Relaxed structures: SbFeO3

One point defect at a time was put into SbFeO3: O vacancy; Fe vacancy; Sb vacancy. The perfect cell has 30 atoms. Its lattice was held, and the atoms relaxed.

SbFeO3 (R3m), spin-polarized, relaxed in PBEsol (VASP):
{"group": "R3m", "cell": {"a": 5.594, "c": 7.02}, "sites": [["Fe", "3a", 0, 0, 0.9588], ["O", "9b", 0.0222, 0.5111, 0.408], ["Sb", "3a", 0, 0, 0.5444]]}

A neutral O vacancy in SbFeO3 (R3m), 30-atom cell, spin-polarized, relaxed in PBEsol (VASP):
29
Lattice="-5.5941 0 0 -2.7971 4.8447 0 0 0 -14.0391" pbc="T T T"
O -4.054 1.04 -13.46
O -1.54 1.04 -13.46
Sb -5.594 3.097 -12.51
Fe -2.797 1.374 -11.937
O -6.95 2.409 -11.19
O -4.239 2.409 -11.19
O -5.594 4.582 -11.056
Sb -2.797 4.536 -10.194
Fe -5.594 3.028 -9.619
O -5.594 1.271 -8.897
O -7.122 3.802 -8.767
O -4.067 3.802 -8.767
Sb -2.797 1.718 -7.915
Fe -2.797 4.808 -7.299
O -4.133 0.91 -6.541
O -1.461 0.91 -6.541
O -2.797 3.109 -6.405
Sb -5.594 2.979 -5.59
Fe -2.797 1.477 -5.052
O -5.594 4.573 -4.291
O -6.85 2.211 -4.113
O -4.338 2.211 -4.113
Sb -5.594 0.524 -3.287
Fe -5.594 3.512 -2.669
O -5.594 1.889 -1.757
O -6.923 4.677 -1.756
O -4.265 4.677 -1.756
Sb -2.797 1.373 -1.074
Fe -5.594 0.443 -0.337

A neutral Fe vacancy in SbFeO3 (R3m), 30-atom cell, spin-polarized, relaxed in PBEsol (VASP):
29
Lattice="-5.5941 0 0 -2.7971 4.8447 0 0 0 -14.0391" pbc="T T T"
O -4.232 0.786 -13.606
O -1.362 0.786 -13.606
O -2.797 3.272 -13.606
Sb -5.594 3.23 -12.384
O -6.832 2.515 -10.919
O -4.356 2.515 -10.919
O -5.594 4.659 -10.919
Sb 0 0 -10.264
Fe -5.594 3.23 -9.72
O -5.594 1.535 -8.826
O -7.062 4.077 -8.826
O -4.126 4.077 -8.826
Sb -2.797 1.615 -7.945
Fe 0 0 -7.324
O -4.103 0.861 -6.516
O -1.492 0.861 -6.516
O -2.797 3.122 -6.516
Sb -5.594 3.23 -5.573
Fe -2.797 1.615 -5.011
O -6.899 2.476 -4.181
O -4.289 2.476 -4.181
O -5.594 4.736 -4.181
Sb 0 0 -3.285
Fe -5.594 3.23 -2.65
O -5.594 1.486 -1.867
O -7.105 4.102 -1.867
O -4.084 4.102 -1.867
Sb -2.797 1.615 -0.723
Fe 0 0 -0.448

A neutral Sb vacancy in SbFeO3 (R3m), 30-atom cell, spin-polarized, relaxed in PBEsol (VASP):
29
Lattice="-5.5941 0 0 -2.7971 4.8447 0 0 0 -14.0391" pbc="T T T"
O -4.098 0.864 -13.472
O -1.496 0.864 -13.472
O -2.797 3.117 -13.472
Sb -5.594 3.23 -12.482
Fe -2.797 1.615 -11.922
O -6.949 2.448 -11.186
O -4.24 2.448 -11.186
O -5.594 4.794 -11.186
Fe -5.594 3.23 -9.417
O -5.594 1.656 -8.794
O -6.957 4.017 -8.794
O -4.231 4.017 -8.794
Sb -2.797 1.615 -7.928
Fe 0 0 -7.563
O -4.126 0.848 -6.57
O -1.468 0.848 -6.57
O -2.797 3.149 -6.57
Sb -5.594 3.23 -5.579
Fe -2.797 1.615 -5.025
O -6.905 2.473 -4.188
O -4.283 2.473 -4.188
O -5.594 4.744 -4.188
Sb 0 0 -3.183
Fe -5.594 3.23 -2.644
O -5.594 1.513 -1.802
O -7.081 4.088 -1.802
O -4.107 4.088 -1.802
Sb -2.797 1.615 -0.816
Fe 0 0 -0.246
